Relaxed structures: ZnAl6SnN8

In ZnAl6SnN8, every Al atom was replaced by Ga or In. Each began in the structure of ZnAl6SnN8, and the atoms and the lattice relaxed within its symmetry.

ZnAl6SnN8 (P-42m), relaxed in PBEsol:
{"group": "P-42m", "cell": {"a": 4.491, "c": 8.862}, "sites": [["Al", "1b", 0.5, 0.5, 0.5], ["Al", "1d", 0.5, 0.5, 0], ["Al", "4m", 0, 0.5, 0.2622], ["N", "4n", 0.2617, 0.2617, 0.3699], ["N", "4n", 0.2641, 0.2641, 0.8674], ["Sn", "1a", 0, 0, 0], ["Zn", "1c", 0, 0, 0.5]]}

ZnGa6SnN8 (P-42m), relaxed in PBEsol:
{"group": "P-42m", "cell": {"a": 4.577, "c": 9.083}, "sites": [["Ga", "1b", 0.5, 0.5, 0.5], ["Ga", "1d", 0.5, 0.5, 0], ["Ga", "4m", 0, 0.5, 0.2617], ["N", "4n", 0.256, 0.256, 0.3731], ["N", "4n", 0.2595, 0.2595, 0.8696], ["Sn", "1a", 0, 0, 0], ["Zn", "1c", 0, 0, 0.5]]}

ZnIn6SnN8 (P-42m), relaxed in PBEsol:
{"group": "P-42m", "cell": {"a": 4.946, "c": 9.816}, "sites": [["In", "1b", 0.5, 0.5, 0.5], ["In", "1d", 0.5, 0.5, 0], ["In", "4m", 0, 0.5, 0.2595], ["N", "4n", 0.2415, 0.2415, 0.3802], ["N", "4n", 0.2436, 0.2436, 0.8777], ["Sn", "1a", 0, 0, 0], ["Zn", "1c", 0, 0, 0.5]]}

ZnGa6SnN8 (P-42m), held on the lattice of ZnAl6SnN8, relaxed in r2SCAN:
{"group": "P-42m", "cell": {"a": 4.486, "c": 8.861}, "sites": [["Ga", "1b", 0.5, 0.5, 0.5], ["Ga", "1d", 0.5, 0.5, 0], ["Ga", "4m", 0, 0.5, 0.2618], ["N", "4n", 0.256, 0.256, 0.3731], ["N", "4n", 0.26, 0.26, 0.8693], ["Sn", "1a", 0, 0, 0], ["Zn", "1c", 0, 0, 0.5]]}

ZnGa6SnN8 (P-42m), held on the lattice of ZnAl6SnN8, relaxed in PBEsol:
{"group": "P-42m", "cell": {"a": 4.491, "c": 8.862}, "sites": [["Ga", "1b", 0.5, 0.5, 0.5], ["Ga", "1d", 0.5, 0.5, 0], ["Ga", "4m", 0, 0.5, 0.2619], ["N", "4n", 0.2554, 0.2554, 0.3736], ["N", "4n", 0.2602, 0.2602, 0.8689], ["Sn", "1a", 0, 0, 0], ["Zn", "1c", 0, 0, 0.5]]}
